Relaxed structures: AgAsS2

Biaxial strain was applied to AgAsS2 in the (0001) plane. Positive strain is tensile. The atoms and the rest of the lattice relaxed, so that the only stress is the imposed one.

AgAsS2 (R-3), -2% biaxial strain in the (0001) plane, relaxed in PBEsol (VASP):
{"group": "R-3", "cell": {"a": 13.467, "c": 9.397}, "sites": [["Ag", "18f", 0.0007, 0.4148, 0.6751], ["As", "18f", 0.0471, 0.8805, 0.3018], ["S", "18f", 0.0153, 0.5775, 0.8285], ["S", "18f", 0.0452, 0.8793, 0.8221]]}

AgAsS2 (R-3), -1% biaxial strain in the (0001) plane, relaxed in PBEsol (VASP):
{"group": "R-3", "cell": {"a": 13.604, "c": 9.202}, "sites": [["Ag", "18f", 0.0005, 0.4148, 0.6758], ["As", "18f", 0.0468, 0.881, 0.3071], ["S", "18f", 0.0185, 0.5789, 0.8288], ["S", "18f", 0.0446, 0.8806, 0.8188]]}

AgAsS2 (R-3), +1% biaxial strain in the (0001) plane, relaxed in PBEsol (VASP):
{"group": "R-3", "cell": {"a": 13.879, "c": 8.859}, "sites": [["Ag", "18f", 0.0003, 0.4152, 0.6761], ["As", "18f", 0.0462, 0.8816, 0.3157], ["S", "18f", 0.024, 0.5814, 0.8288], ["S", "18f", 0.0436, 0.8828, 0.8128]]}

AgAsS2 (R-3), +2% biaxial strain in the (0001) plane, relaxed in PBEsol (VASP):
{"group": "R-3", "cell": {"a": 14.016, "c": 8.714}, "sites": [["Ag", "18f", 0, 0.4158, 0.6757], ["As", "18f", 0.0459, 0.8818, 0.3189], ["S", "18f", 0.0263, 0.5826, 0.8285], ["S", "18f", 0.0431, 0.8836, 0.8105]]}

AgAsS2 (R-3), +2% biaxial strain in the (0001) plane, other dimensions held, relaxed in PBEsol (VASP):
{"group": "R-3", "cell": {"a": 14.016, "c": 9.019}, "sites": [["Ag", "18f", 0.0016, 0.5858, 0.321], ["As", "18f", 0.0452, 0.8803, 0.3116], ["S", "18f", 0.0259, 0.5836, 0.8264], ["S", "18f", 0.0426, 0.8818, 0.8108]]}
